Relaxed structures: NbAlMo6

Biaxial strain was applied to NbAlMo6 in the (001) plane. Positive strain is tensile. The atoms and the rest of the lattice relaxed, so that the only stress is the imposed one.

NbAlMo6 (P4/mmm), +1.5% biaxial strain in the (001) plane, relaxed in r2SCAN (VASP):
{"group": "P4/mmm", "cell": {"a": 4.528, "c": 6.267}, "sites": [["Al", "1d", 0.5, 0.5, 0.5], ["Mo", "1b", 0, 0, 0.5], ["Mo", "1c", 0.5, 0.5, 0], ["Mo", "4i", 0, 0.5, 0.2461], ["Nb", "1a", 0, 0, 0]]}

NbAlMo6 (P4/mmm), +1.5% biaxial strain in the (001) plane, relaxed in PBEsol (GPAW):
{"group": "P4/mmm", "cell": {"a": 4.494, "c": 6.221}, "sites": [["Al", "1d", 0.5, 0.5, 0.5], ["Mo", "1b", 0, 0, 0.5], ["Mo", "1c", 0.5, 0.5, 0], ["Mo", "4i", 0, 0.5, 0.246], ["Nb", "1a", 0, 0, 0]]}

NbAlMo6 (P4/mmm), +3% biaxial strain in the (001) plane, relaxed in r2SCAN (VASP):
{"group": "P4/mmm", "cell": {"a": 4.595, "c": 6.179}, "sites": [["Al", "1d", 0.5, 0.5, 0.5], ["Mo", "1b", 0, 0, 0.5], ["Mo", "1c", 0.5, 0.5, 0], ["Mo", "4i", 0, 0.5, 0.2468], ["Nb", "1a", 0, 0, 0]]}

NbAlMo6 (P4/mmm), +3% biaxial strain in the (001) plane, relaxed in PBEsol (GPAW):
{"group": "P4/mmm", "cell": {"a": 4.56, "c": 6.133}, "sites": [["Al", "1d", 0.5, 0.5, 0.5], ["Mo", "1b", 0, 0, 0.5], ["Mo", "1c", 0.5, 0.5, 0], ["Mo", "4i", 0, 0.5, 0.2466], ["Nb", "1a", 0, 0, 0]]}

NbAlMo6 (P4/mmm), +4.5% biaxial strain in the (001) plane, relaxed in r2SCAN (VASP):
{"group": "P4/mmm", "cell": {"a": 4.662, "c": 6.087}, "sites": [["Al", "1d", 0.5, 0.5, 0.5], ["Mo", "1b", 0, 0, 0.5], ["Mo", "1c", 0.5, 0.5, 0], ["Mo", "4i", 0, 0.5, 0.2478], ["Nb", "1a", 0, 0, 0]]}

NbAlMo6 (P4/mmm), +4.5% biaxial strain in the (001) plane, relaxed in PBEsol (GPAW):
{"group": "P4/mmm", "cell": {"a": 4.626, "c": 6.039}, "sites": [["Al", "1d", 0.5, 0.5, 0.5], ["Mo", "1b", 0, 0, 0.5], ["Mo", "1c", 0.5, 0.5, 0], ["Mo", "4i", 0, 0.5, 0.2474], ["Nb", "1a", 0, 0, 0]]}

NbAlMo6 (P4/mmm), +4.5% biaxial strain in the (001) plane, other dimensions held, relaxed in r2SCAN (VASP):
{"group": "P4/mmm", "cell": {"a": 4.662, "c": 6.357}, "sites": [["Al", "1d", 0.5, 0.5, 0.5], ["Mo", "1b", 0, 0, 0.5], ["Mo", "1c", 0.5, 0.5, 0], ["Mo", "4i", 0, 0.5, 0.2446], ["Nb", "1a", 0, 0, 0]]}

NbAlMo6 (P4/mmm), +4.5% biaxial strain in the (001) plane, other dimensions held, relaxed in PBEsol (GPAW):
{"group": "P4/mmm", "cell": {"a": 4.626, "c": 6.31}, "sites": [["Al", "1d", 0.5, 0.5, 0.5], ["Mo", "1b", 0, 0, 0.5], ["Mo", "1c", 0.5, 0.5, 0], ["Mo", "4i", 0, 0.5, 0.2444], ["Nb", "1a", 0, 0, 0]]}
